Relaxed structures: Cu4Zn2Sn2Se7S

Hydrostatic pressure was applied to Cu4Zn2Sn2Se7S. The atoms and the lattice relaxed at each pressure.

Cu4Zn2Sn2Se7S (P1), at 1.5 GPa, relaxed in r2SCAN:
16
Lattice="7.8935 0.0003 -0.0023 0.0003 6.8644 0.0031 -0.0019 0.003 6.5515" pbc="T T T"
Sn 0.03 2.296 0.03
Zn 3.882 2.268 0.049
Cu 5.923 5.666 0.021
Cu 1.99 5.851 0.033
Se 3.919 4.607 0.747
Se 5.851 1.045 0.901
S 2.015 1.091 0.864
Se 0.041 4.707 0.88
Cu 1.972 1.15 3.107
Cu 5.917 1.166 3.281
Sn 3.947 4.54 3.312
Zn 0.016 4.55 3.323
Se 0.024 2.223 4.013
Se 3.914 2.131 4.147
Se 1.917 5.84 4.178
Se 5.995 5.8 4.19

Cu4Zn2Sn2Se7S (P1), at 1.5 GPa, relaxed in PBEsol:
16
Lattice="7.8539 0.0008 -0.0025 0.0007 6.81 0.0034 -0.002 0.0033 6.5056" pbc="T T T"
Sn 0.031 2.283 0.032
Cu 5.893 5.618 0.023
Cu 1.98 5.802 0.032
Zn 3.859 2.249 0.051
Se 3.898 4.583 0.719
Se 5.808 1.023 0.903
S 2.016 1.069 0.866
Se 0.042 4.703 0.873
Cu 1.964 1.143 3.086
Cu 5.885 1.161 3.259
Zn 0.019 4.513 3.301
Sn 3.931 4.499 3.291
Se 0.024 2.192 3.962
Se 3.891 2.083 4.118
Se 1.899 5.809 4.158
Se 5.98 5.769 4.171

Cu4Zn2Sn2Se7S (P1), at 3 GPa, relaxed in r2SCAN:
16
Lattice="7.8382 0.0004 -0.0025 0.0003 6.8157 0.0038 -0.0021 0.0036 6.5134" pbc="T T T"
Sn 0.027 2.282 0.031
Zn 3.853 2.253 0.05
Cu 5.883 5.623 0.019
Cu 1.978 5.809 0.028
Se 3.892 4.575 0.741
Se 5.804 1.035 0.897
S 2.002 1.082 0.859
Se 0.043 4.68 0.879
Cu 1.96 1.143 3.087
Cu 5.874 1.16 3.259
Zn 0.017 4.517 3.305
Sn 3.921 4.506 3.294
Se 0.024 2.206 3.989
Se 3.885 2.111 4.128
Se 1.901 5.802 4.155
Se 5.958 5.763 4.168

Cu4Zn2Sn2Se7S (P1), at 3 GPa, relaxed in PBEsol:
16
Lattice="7.7999 0.0009 -0.0029 0.0008 6.7626 0.0042 -0.0024 0.004 6.4692" pbc="T T T"
Sn 0.026 2.271 0.033
Cu 5.855 5.576 0.02
Cu 1.968 5.763 0.027
Zn 3.83 2.237 0.052
Se 3.871 4.552 0.715
Se 5.763 1.015 0.898
S 2.002 1.063 0.861
Se 0.045 4.676 0.874
Cu 1.951 1.136 3.065
Cu 5.842 1.155 3.237
Zn 0.021 4.478 3.284
Sn 3.906 4.465 3.274
Se 0.024 2.174 3.94
Se 3.863 2.063 4.101
Se 5.944 5.732 4.149
Se 1.885 5.771 4.135

Cu4Zn2Sn2Se7S (P1), at 4.5 GPa, relaxed in r2SCAN:
16
Lattice="7.7876 0.0005 -0.0028 0.0005 6.7709 0.0046 -0.0023 0.0044 6.4791" pbc="T T T"
Sn 0.023 2.27 0.031
Cu 5.847 5.584 0.017
Cu 1.966 5.771 0.024
Zn 3.826 2.239 0.051
Se 3.866 4.547 0.737
Se 5.762 1.025 0.893
S 1.988 1.075 0.855
Se 0.046 4.654 0.879
Cu 1.948 1.136 3.068
Cu 5.835 1.155 3.238
Zn 0.018 4.485 3.288
Sn 3.897 4.475 3.277
Se 0.025 2.189 3.968
Se 3.858 2.092 4.111
Se 5.924 5.728 4.148
Se 1.888 5.767 4.135

Cu4Zn2Sn2Se7S (P1), at 4.5 GPa, relaxed in PBEsol:
16
Lattice="7.7504 0.0011 -0.0034 0.001 6.7188 0.005 -0.0028 0.0047 6.4365" pbc="T T T"
Sn 0.02 2.26 0.034
Cu 5.82 5.537 0.017
Cu 1.957 5.727 0.022
Zn 3.803 2.226 0.054
Se 3.846 4.525 0.712
Se 5.719 1.006 0.893
S 1.987 1.057 0.855
Se 0.048 4.652 0.876
Cu 1.94 1.13 3.046
Cu 5.803 1.151 3.216
Zn 0.023 4.446 3.27
Sn 3.885 4.434 3.259
Se 0.025 2.157 3.921
Se 3.836 2.044 4.086
Se 1.872 5.735 4.114
Se 5.912 5.697 4.128
